Computed properties of Zr2IrCo (P4/mmm)

This crystal was derived from Sc2IrCo (P4/mmm) by replacing Sc by Zr.

How was it computed?
We optimised the atoms and lattice with plane-wave PBEsol in VASP, keeping the symmetry. For comparison we relaxed it with the machine-learned potential PET-OMat-S.

Computing times, on virtual CPUs of a shared Intel Xeon server
Method | k-points | One run
PBEsol (VASP) | 8×8×12 | not given
PET-OMat-S | n/a | under 1 s on 1 CPU
PBEsol+DMFT (w2dynamics) | 16×12×12 | 5.8 min on 8 CPUs
One run is the wall time to compute the 4-atom cell from scratch, at fixed geometry with those k-points, plus any analysis of its bands, orbitals and charges, which differs between methods. DMFT's k-points and times are for primitive cells, which can have fewer atoms, and one run covers its bands and all the iterations of its loop.

The anisotropy is the energy with the spins across an axis, as a mean over such directions, less that with them along it. Here that axis is the crystal's main axis of symmetry. It is the spin-orbit part alone, with no dipolar or shape energy, for a perfectly ordered crystal at 0 K, from the magnetic force theorem on a finer k-mesh than the one listed (in the first method, 14×14×19). In tests on 17 metals, PBEsol gave the measured sign for 16, but came within a factor of two for only 10. Bulk Zr2IrCo was computed with parallel spins. At its relaxed geometry under PBEsol, the lower of two antiparallel starts ends within 15 meV per magnetic atom, so the true order is left open.

Where are the atoms?
The crystal is tetragonal (P4/mmm). Its primitive cell in POSCAR format:
Zr2IrCo
1.0
4.4786 0 0
0 4.4786 0
0 0 3.3237
Zr Co Ir
2 1 1
Direct
0 0.5 0.5
0.5 0 0.5
0 0 0
0.5 0.5 0

What does the calculation predict?
Method | Formation energy (eV/atom) | Spin moment per atom (μB) | Volume per atom (Å³) | Magnetocrystalline anisotropy (positive for an easy axis), in meV/atom
PBEsol | −0.560 | 0.30 | 16.67 | 0.108
PET-OMat-S | −0.583 | n/a | 17.29 | n/a

It has no band gap in PBEsol, and the states at the Fermi level are mainly Co d and Zr d. With levels on about a quarter more k-points along each axis than its usual fine mesh, PBEsol gives a magnetocrystalline anisotropy (positive for an easy axis) of 0.086 meV/atom. Dynamical mean-field theory (PBEsol+DMFT in w2dynamics; U = 7.3 eV and J = 0.88 eV on Co d) describes the paramagnet at 600 K. Such results depend on U and J. The paramagnet is a metal whose quasiparticles are damped, so its mass enhancement is rough. It has a mass enhancement of 2.1 and unscreened d moments of up to 0.9 μB.

What is known of its stability?
At 0 K, PBEsol finds no imaginary vibration at the zone centre.